Crystal record: Ru3Ge2 (P-6m2)

The starting structure is that of Co3Ge2 (P-6m2), with Co replaced by Ru.

r2SCAN: meta-GGA DFT (VASP), gave the structure
PET-OMat-S: machine-learned potential, relaxed for itself
LDA: plane-wave DFT (VASP), relaxed for itself
LDA (VWN): all-electron DFT (FLEUR), at the r2SCAN geometry

Computing times, on virtual CPUs of a shared Intel Xeon server
Method | k-points | One run
r2SCAN (VASP) | 10×10×7 | not given
r2SCAN (GPAW) | 10×10×7 | 1.7 min on 4 CPUs
LDA (VASP) | 10×10×7 | not given
LDA (VWN) (FLEUR) | 10×10×7 | not given
r2SCAN+rVV10 (VASP) | 10×10×7 | not given
PET-OMat-S | n/a | under 1 s on 1 CPU
One run is the wall time to compute the 5-atom cell from scratch, at fixed geometry with those k-points, plus any analysis of its bands, orbitals and charges, which differs between methods.

A machine-learned potential finds that this structure, once disturbed, distorts and gains at least 53 meV per atom. The density of states is a broadened average over interpolated bands, and can be 20% or more from the value at the Fermi level itself. A review of the runs doubts the density of states, as the average over energy may be far from the value at the Fermi level itself, and can even change the other way.

The crystal is hexagonal (P-6m2). Its primitive cell in fractional coordinates:
a, b, c = 4.138, 4.138, 5.226 Å; α, β, γ = 90°, 90°, 120°
Ge 0 0 0
Ge 0.3333 0.6667 0.5
Ru 0.6667 0.3333 0.235
Ru 0.6667 0.3333 0.765
Ru 0 0 0.5

Property | r2SCAN | PET-OMat-S | LDA | LDA (VWN)
Formation energy (eV/atom) | 0.088 | 0.092 | 0.097 | n/a
Volume per atom (Å³) | 15.50 | 15.79 | 15.06 | n/a
Density of states at E_F (states/eV per atom) | 1.10 | n/a | 1.17 | 1.19

It has no band gap in r2SCAN, and the states at the Fermi level are mainly Ru d.

At 0 K, PET-OMat-S finds it unstable, with imaginary vibration at the zone centre (down to 105i cm⁻¹). In r2SCAN it is unstable against its elements.